Relaxed structures: Li3MnO2F2

In Li3MnO2F2, one Mn atom in 4 was replaced by Ni, Cd or Pt. All runs used one cell of 32 atoms, in which the atoms and the lattice relaxed.

Li3MnO2F2 (Cmmm), spin-polarized, relaxed in PBEsol (VASP):
{"group": "Cmmm", "cell": {"a": 5.683, "b": 8.765, "c": 2.777}, "sites": [["F", "4i", 0, 0.2373, 0], ["Li", "2a", 0, 0, 0], ["Li", "4f", 0.25, 0.25, 0.5], ["Mn", "2b", 0, 0.5, 0], ["O", "4h", 0.2268, 0.5, 0.5]]}

Ni substituting for Mn in Li3MnO2F2 (Cmmm), 1 in 4, spin-polarized, relaxed in PBEsol (VASP):
{"group": "Pmmm", "cell": {"a": 5.549, "b": 5.675, "c": 8.671}, "sites": [["F", "2q", 0, 0, 0.2365], ["F", "2r", 0, 0.5, 0.251], ["F", "2s", 0.5, 0, 0.2348], ["F", "2t", 0.5, 0.5, 0.2641], ["Li", "8A", 0.2495, 0.2504, 0.2454], ["Li", "1a", 0, 0, 0], ["Li", "1b", 0.5, 0, 0], ["Li", "1g", 0, 0.5, 0.5], ["Li", "1h", 0.5, 0.5, 0.5], ["Mn", "1c", 0, 0, 0.5], ["Mn", "1d", 0.5, 0, 0.5], ["Mn", "1f", 0.5, 0.5, 0], ["Ni", "1e", 0, 0.5, 0], ["O", "4y", 0.2491, 0.2754, 0], ["O", "4z", 0.2494, 0.2274, 0.5]]}

Cd substituting for Mn in Li3MnO2F2 (Cmmm), 1 in 4, spin-polarized, relaxed in PBEsol (VASP):
{"group": "Pmmm", "cell": {"a": 5.745, "b": 5.776, "c": 8.621}, "sites": [["Cd", "1e", 0, 0.5, 0], ["F", "2q", 0, 0, 0.2387], ["F", "2r", 0, 0.5, 0.2775], ["F", "2s", 0.5, 0, 0.2717], ["F", "2t", 0.5, 0.5, 0.271], ["Li", "8A", 0.2514, 0.2512, 0.2451], ["Li", "1a", 0, 0, 0], ["Li", "1b", 0.5, 0, 0], ["Li", "1g", 0, 0.5, 0.5], ["Li", "1h", 0.5, 0.5, 0.5], ["Mn", "1c", 0, 0, 0.5], ["Mn", "1d", 0.5, 0, 0.5], ["Mn", "1f", 0.5, 0.5, 0], ["O", "4y", 0.2786, 0.2545, 0], ["O", "4z", 0.2522, 0.2162, 0.5]]}

Pt substituting for Mn in Li3MnO2F2 (Cmmm), 1 in 4, spin-polarized, relaxed in PBEsol (VASP):
{"group": "Pmmm", "cell": {"a": 5.592, "b": 5.653, "c": 9.082}, "sites": [["F", "2q", 0, 0, 0.2348], ["F", "2r", 0, 0.5, 0.296], ["F", "2s", 0.5, 0, 0.2435], ["F", "2t", 0.5, 0.5, 0.2211], ["Li", "8A", 0.241, 0.2505, 0.2482], ["Li", "1a", 0, 0, 0], ["Li", "1b", 0.5, 0, 0], ["Li", "1g", 0, 0.5, 0.5], ["Li", "1h", 0.5, 0.5, 0.5], ["Mn", "1c", 0, 0, 0.5], ["Mn", "1d", 0.5, 0, 0.5], ["Mn", "1f", 0.5, 0.5, 0], ["O", "4y", 0.2658, 0.2639, 0], ["O", "4z", 0.2525, 0.2264, 0.5], ["Pt", "1e", 0, 0.5, 0]]}
